Relaxed structures: Ru2NiCuAl6

In Ru2NiCuAl6, every Ru atom was replaced by Mo, Rh or Ag. Each began in the structure of Ru2NiCuAl6, and the atoms and the lattice relaxed within its symmetry.

Ru2NiCuAl6 (Amm2), unstable to distortion according to a learned potential, relaxed in PBEsol (VASP):
{"group": "Amm2", "cell": {"a": 4.324, "b": 4.326, "c": 14.244}, "sites": [["Al", "2a", 0, 0, 0.1921], ["Al", "2a", 0, 0, 0.8059], ["Al", "2a", 0, 0, 0.9975], ["Al", "2b", 0.5, 0, 0.3112], ["Al", "2b", 0.5, 0, 0.4998], ["Al", "2b", 0.5, 0, 0.6955], ["Cu", "2b", 0.5, 0, 0.0992], ["Ni", "2a", 0, 0, 0.3986], ["Ru", "2a", 0, 0, 0.6038], ["Ru", "2b", 0.5, 0, 0.8963]]}

Mo2NiCuAl6 (Amm2), relaxed in PBEsol (VASP):
{"group": "Amm2", "cell": {"a": 4.371, "b": 4.383, "c": 14.61}, "sites": [["Al", "2a", 0, 0, 0.1928], ["Al", "2a", 0, 0, 0.8032], ["Al", "2a", 0, 0, 0.9961], ["Al", "2b", 0.5, 0, 0.3113], ["Al", "2b", 0.5, 0, 0.4978], ["Al", "2b", 0.5, 0, 0.6999], ["Cu", "2b", 0.5, 0, 0.1], ["Mo", "2a", 0, 0, 0.6011], ["Mo", "2b", 0.5, 0, 0.8984], ["Ni", "2a", 0, 0, 0.3995]]}

Rh2NiCuAl6 (Amm2), relaxed in PBEsol (VASP):
{"group": "Amm2", "cell": {"a": 4.375, "b": 4.375, "c": 13.995}, "sites": [["Al", "2a", 0, 0, 0.1942], ["Al", "2a", 0, 0, 0.8064], ["Al", "2a", 0, 0, 0.998], ["Al", "2b", 0.5, 0, 0.31], ["Al", "2b", 0.5, 0, 0.4995], ["Al", "2b", 0.5, 0, 0.6948], ["Cu", "2b", 0.5, 0, 0.1016], ["Ni", "2a", 0, 0, 0.3954], ["Rh", "2a", 0, 0, 0.6045], ["Rh", "2b", 0.5, 0, 0.8956]]}

Ag2NiCuAl6 (Amm2), unstable to distortion according to a learned potential, relaxed in PBEsol (VASP):
{"group": "Amm2", "cell": {"a": 4.69, "b": 4.706, "c": 13.472}, "sites": [["Ag", "2a", 0, 0, 0.5996], ["Ag", "2b", 0.5, 0, 0.901], ["Al", "2a", 0, 0, 0.0017], ["Al", "2a", 0, 0, 0.2015], ["Al", "2a", 0, 0, 0.8064], ["Al", "2b", 0.5, 0, 0.3019], ["Al", "2b", 0.5, 0, 0.4972], ["Al", "2b", 0.5, 0, 0.6938], ["Cu", "2b", 0.5, 0, 0.1088], ["Ni", "2a", 0, 0, 0.3881]]}

Ag2NiCuAl6 (Amm2), held on the lattice of Ru2NiCuAl6, relaxed in r2SCAN (VASP):
{"group": "Amm2", "cell": {"a": 4.317, "b": 4.319, "c": 14.283}, "sites": [["Ag", "2a", 0, 0, 0.5984], ["Ag", "2b", 0.5, 0, 0.9019], ["Al", "2a", 0, 0, 0.2008], ["Al", "2a", 0, 0, 0.8059], ["Al", "2a", 0, 0, 0.9989], ["Al", "2b", 0.5, 0, 0.3033], ["Al", "2b", 0.5, 0, 0.4977], ["Al", "2b", 0.5, 0, 0.6953], ["Cu", "2b", 0.5, 0, 0.1058], ["Ni", "2a", 0, 0, 0.3921]]}

Ag2NiCuAl6 (Amm2), held on the lattice of Ru2NiCuAl6, relaxed in PBEsol (VASP):
{"group": "Amm2", "cell": {"a": 4.324, "b": 4.326, "c": 14.243}, "sites": [["Ag", "2a", 0, 0, 0.5981], ["Ag", "2b", 0.5, 0, 0.9021], ["Al", "2a", 0, 0, 0.2003], ["Al", "2a", 0, 0, 0.8063], ["Al", "2a", 0, 0, 0.999], ["Al", "2b", 0.5, 0, 0.3037], ["Al", "2b", 0.5, 0, 0.4978], ["Al", "2b", 0.5, 0, 0.6948], ["Cu", "2b", 0.5, 0, 0.1054], ["Ni", "2a", 0, 0, 0.3925]]}
